Computed properties of BaSr2AlO (P4/mmm)

This crystal was built from BaSr2InO (P4/mmm) by replacing In by Al.

Structure relaxed by r2SCAN in our DFT code. Relaxed separately: the hybrid HSE06 (our DFT code).

Computing times, on virtual CPUs of a shared AMD EPYC server
Method | k-points | One run
r2SCAN (our DFT code) | 8×8×7 | 49 s on 1 CPU
revTPSS (VASP) | 8×8×7 | not given
HSE06 (our DFT code) | 7×7×6 | 36 s on 4 CPUs
One run is the wall time to compute the 5-atom cell from scratch, at fixed geometry with those k-points, plus any analysis of its bands, orbitals and charges, which differs between methods.

The plasma energy is the unscreened one, from the bands' slopes on the Fermi surface, which was sampled on a fine grid of its own, and not on the k-mesh. It is not the plasmon's energy, which is shifted by transitions between bands. Among metals that have been measured, Drude fits to optical data mostly come within 10% of such values for simple and noble metals. They are up to about 40% lower for transition metals and their compounds, and lower still for strongly correlated ones. The mean over directions is a root mean square. The product ρλ of resistivity and mean free path follows from the Fermi surface alone, which was sampled on a fine grid of its own, and not on the k-mesh. It assumes one mean free path λ for all electrons, and gives neither ρ nor λ by itself. The smaller it is, the less resistivity a thin film's or wire's surfaces add. As a guide to real films it is rough: among metals that have been measured, fits to resistivity against thickness match it for some, and are larger for most, at times tenfold. The mean over directions is a harmonic one. HSE06 tends to make a metal's bands too wide and its moments too large, so a GGA is often nearer to measurement.

The crystal is tetragonal (P4/mmm). Its primitive cell in JSON:
{"lattice_angstrom": [[5.165, 0.0, 0.0], [0.0, 5.165, 0.0], [0.0, 0.0, 5.4858]], "species": ["O", "Sr", "Sr", "Al", "Ba"], "fractional": [[0.0, 0.0, 0.5], [0.0, 0.5, 0.5], [0.5, 0.0, 0.5], [0.5, 0.5, 0.0], [0.0, 0.0, 0.0]]}

Property | r2SCAN | HSE06
Formation energy (eV/atom) | −1.234 | −1.115
Volume per atom (Å³) | 29.27 | 29.31
Drude plasma energy (mean over directions), in eV | 2.78 | n/a
Resistivity times mean free path, ρλ (mean over directions), in 10⁻¹⁶ Ω m² | 22.6 | n/a

It has no band gap in r2SCAN, and the states at the Fermi level are mainly Al p. It has none in HSE06 either.

At 0 K, PBEsol in our DFT code finds no imaginary vibration at the zone centre, though HSE06 finds almost no stiffness against one strain.